SrPbRuFeO6 (F-43m)

SrPbRuFeO6 was modelled from Sr2RuFeO6 (Fm-3m) by replacing 50% of the Sr by Pb in an ordered pattern.

How was it computed?
The geometry is from PBE (VASP, 520 eV cutoff) under symmetry constraints. Values from the machine-learned potential MACE-MPA-0 follow a separate relaxation.

Computing times, on virtual CPUs of a shared server
Method | k-points | One run
PBE (VASP) | 7×7×7 | 4.8 min on 1 CPU
MACE-MPA-0 | n/a | under 1 s on 1 CPU
One run is the wall time to compute the 10-atom cell from scratch, at fixed geometry with those k-points, plus any analysis of its bands, orbitals and charges, which differs between methods.

A machine-learned potential finds that this structure, once disturbed, distorts and gains at least 9 meV per atom. The density of states is a broadened average over interpolated bands, and can be 20% or more from the value at the Fermi level itself. PBE often misses the gap of magnetic compounds like this one. Bulk SrPbRuFeO6 was computed with parallel spins. At its relaxed geometry under PBE, one antiparallel start ends about 70 meV per magnetic atom higher, and no other order was tried.

Where are the atoms?
The crystal is cubic (F-43m). Its primitive cell in extended XYZ format, in Å:
10
Lattice="0 3.9689 3.9689 3.9689 0 3.9689 3.9689 3.9689 0" pbc="T T T"
O 3.969 3.969 5.932
O 3.969 3.969 2.006
O 3.969 2.006 3.969
O 3.969 5.932 3.969
O 2.006 3.969 3.969
O 5.932 3.969 3.969
Fe 0 0 0
Pb 1.984 1.984 1.984
Sr 5.953 5.953 5.953
Ru 3.969 3.969 3.969

What is known of its stability?
At 0 K, MACE-MPA-0 finds it unstable, with imaginary vibration at the zone centre (down to 134i cm⁻¹).

What does the calculation predict?
Property | PBE | MACE-MPA-0
Formation energy (eV/atom) | −1.475 | n/a
Spin moment per atom (μB) | 0.69 | n/a
Volume per atom (Å³) | 12.50 | 12.67
Density of states within 0.4 eV of E_F (states/eV per atom) | 0.45 | n/a

It has no band gap in PBE, and the states at the Fermi level are mainly Ru d, O p and Fe d. In Quantum ESPRESSO, PBE converged to another spin state.